Relaxed structures: In2GaAlN4

The Ga and In atoms of In2GaAlN4 were arranged in different patterns on the sites that they share. All patterns used one cell of 16 atoms with 6 of these sites, and the atoms and the lattice relaxed.

In2GaAlN4 (C2), relaxed in r2SCAN (VASP):
{"group": "C2", "cell": {"a": 6.706, "b": 9.276, "c": 4.742, "beta": 135.0}, "sites": [["Al", "2a", 0, 0, 0], ["Ga", "2b", 0, 0.2501, 0.5], ["In", "2a", 0, 0.5, 0], ["In", "2b", 0, 0.7499, 0.5], ["N", "4c", 0.2076, 0.1221, 0.4517], ["N", "4c", 0.244, 0.8779, 0.0363]]}

In2GaAlN4 (started in C2), relaxed in PBEsol (VASP) (doubtful: it relaxed to a cell whose proportions differ from the given one's by over 8%):
{"group": "I-4", "cell": {"a": 4.732, "c": 9.28}, "sites": [["Al", "2a", 0, 0, 0], ["Ga", "2d", 0, 0.5, 0.75], ["In", "2b", 0, 0, 0.5], ["In", "2c", 0, 0.5, 0.25], ["N", "8g", 0.2083, 0.2449, 0.8775]]}

In2GaAlN4 (Fmm2), relaxed in r2SCAN (VASP):
{"group": "Fmm2", "cell": {"a": 6.635, "b": 6.636, "c": 9.521}, "sites": [["Al", "4a", 0, 0, 0.0183], ["Ga", "4a", 0, 0, 0.5184], ["In", "8b", 0.25, 0.25, 0.2683], ["N", "8c", 0, 0.2433, 0.1256], ["N", "8d", 0.2434, 0, 0.911]]}

In2GaAlN4 (started in Fmm2), relaxed in PBEsol (VASP) (doubtful: it relaxed to a cell whose proportions differ from the given one's by over 8%):
{"group": "I-42m", "cell": {"a": 4.687, "c": 9.495}, "sites": [["Al", "2a", 0, 0, 0], ["Ga", "2b", 0, 0, 0.5], ["In", "4d", 0, 0.5, 0.25], ["N", "8i", 0.2443, 0.2443, 0.8925]]}

In2GaAlN4 (Aem2), relaxed in r2SCAN (VASP):
{"group": "Aem2", "cell": {"a": 6.718, "b": 6.677, "c": 9.317}, "sites": [["Al", "4c", 0.2413, 0.25, 0.75], ["Ga", "4a", 0, 0, 0.0015], ["In", "4b", 0.5, 0, 0.0008], ["In", "4c", 0.2386, 0.25, 0.2506], ["N", "4c", 0.0254, 0.25, 0.8842], ["N", "4c", 0.4773, 0.25, 0.8579], ["N", "8d", 0.2315, 0.0239, 0.6275]]}

In2GaAlN4 (Aem2), relaxed in PBEsol (VASP) (doubtful: it relaxed to a cell whose proportions differ from the given one's by over 8%):
{"group": "Aem2", "cell": {"a": 6.702, "b": 6.661, "c": 9.319}, "sites": [["Al", "4c", 0.2412, 0.25, 0.75], ["Ga", "4a", 0, 0, 0.0012], ["In", "4b", 0.5, 0, 0.001], ["In", "4c", 0.2387, 0.25, 0.2505], ["N", "4c", 0.0246, 0.25, 0.8846], ["N", "4c", 0.4782, 0.25, 0.8583], ["N", "8d", 0.2314, 0.0231, 0.6271]]}

In2GaAlN4 (Ama2), relaxed in r2SCAN (VASP):
{"group": "Ama2", "cell": {"a": 6.692, "b": 6.711, "c": 9.346}, "sites": [["Al", "4b", 0.25, 0.2465, 0.7505], ["Ga", "4a", 0, 0, 0.999], ["In", "4a", 0, 0, 0.4988], ["In", "4b", 0.25, 0.2497, 0.2499], ["N", "4b", 0.25, 0.0227, 0.6348], ["N", "4b", 0.25, 0.4751, 0.622], ["N", "8c", 0.0239, 0.2347, 0.8725]]}

In2GaAlN4 (Ama2), relaxed in PBEsol (VASP) (doubtful: it relaxed to a cell whose proportions differ from the given one's by over 8%):
{"group": "Ama2", "cell": {"a": 6.677, "b": 6.697, "c": 9.345}, "sites": [["Al", "4b", 0.25, 0.2472, 0.7505], ["Ga", "4a", 0, 0, 0.9992], ["In", "4a", 0, 0, 0.4986], ["In", "4b", 0.25, 0.2496, 0.2498], ["N", "4b", 0.25, 0.0221, 0.6345], ["N", "4b", 0.25, 0.476, 0.6215], ["N", "8c", 0.0231, 0.2345, 0.8729]]}
